Crystal record: Ni3PtSi8 (Pm-3m)

Ni3PtSi8 was derived from NiSi2 (Fm-3m) by replacing 25% of the Ni by Pt in an ordered pattern.

Method
We optimised the atoms and lattice with plane-wave r2SCAN in VASP, keeping the symmetry. For comparison we relaxed it with the hybrid HSE06 (VASP).

Computing times, on virtual CPUs of a shared Intel Xeon server
Method | k-points | One run
r2SCAN (VASP) | 6×6×6 | not given
OFR2 (VASP) | 6×6×6 | not given
LAK (VASP) | 6×6×6 | not given
HSE06 (VASP) | 6×6×6 | not given
PBEsol+DMFT (w2dynamics) | 8×8×8 | 5.8 min on 8 CPUs
One run is the wall time to compute the 12-atom cell from scratch, at fixed geometry with those k-points, plus any analysis of its bands, orbitals and charges, which differs between methods. HSE06 (VASP) takes its exact exchange from every second k-point along each axis. DMFT's k-points and times are for primitive cells, which can have fewer atoms, and one run covers its bands and all the iterations of its loop.

The properties listed below are for a state with no moment on Ni. The thermal expansion is from quasi-harmonic theory to first order, for the perfect crystal. Against 74 measured crystals, r2SCAN's mean coefficient was typically 10% off, and one time in ten 30% or more. PBEsol's was no worse, at 9% and 21%. The phonons were computed in supercells, with k-meshes of their own and a smearing of 0.3 eV. The learned potential's expansion is only a rough guide: typically 10% off PBEsol's, and at times a third or more. A metal's electrons add a small part, which the learned potential leaves out. The heat capacity is that of harmonic phonons and any free electrons at the static lattice, with the work of expansion. Against 65 measured crystals, the heat capacity in r2SCAN or PBEsol was typically 1.5% off, and one time in ten 5% or more. HSE06 tends to make a metal's bands too wide and its moments too large, so a GGA is often nearer to measurement.

Structure
The crystal is cubic (Pm-3m). Its primitive cell in POSCAR format:
Ni3PtSi8
1.0
0 -5.4892 0
0 0 5.4892
-5.4892 0 0
Si Pt Ni
8 1 3
Direct
0.7408 0.2592 0.7408
0.7408 0.7408 0.2592
0.2592 0.2592 0.2592
0.2592 0.7408 0.7408
0.2592 0.7408 0.2592
0.2592 0.2592 0.7408
0.7408 0.7408 0.7408
0.7408 0.2592 0.2592
0 0 0
0 0.5 0.5
0.5 0 0.5
0.5 0.5 0

Properties
Formation energy (eV/atom): r2SCAN gives −0.345, HSE06 gives −0.367
Volume per atom (Å³): r2SCAN gives 13.78, HSE06 gives 13.72
Mean linear thermal expansion coefficient at 300 K (10⁻⁶/K): r2SCAN gives 9.69
Heat capacity at constant pressure at 300 K (J/(K·mol of atoms)): r2SCAN gives 22.1

It has no band gap in r2SCAN. It has none in HSE06 either. The tight-binding model GFN1-xTB disagrees on the volume per atom, giving 15.69 Å³. LAK in the program VASP disagrees on the formation energy, giving −0.200 eV/atom. Dynamical mean-field theory (PBEsol+DMFT in w2dynamics; U = 8.5 eV and J = 0.93 eV on Ni d) describes the paramagnet at 600 K. Such results depend on U and J. The paramagnet is a Fermi liquid. It has a mass enhancement of 1.0 and no large unscreened d moment.

Stability
At 0 K, r2SCAN finds no imaginary vibration at the zone centre. Its r2SCAN energy of mixing from NiSi2 and PtSi2 in the Fm-3m structure is +21 meV/atom.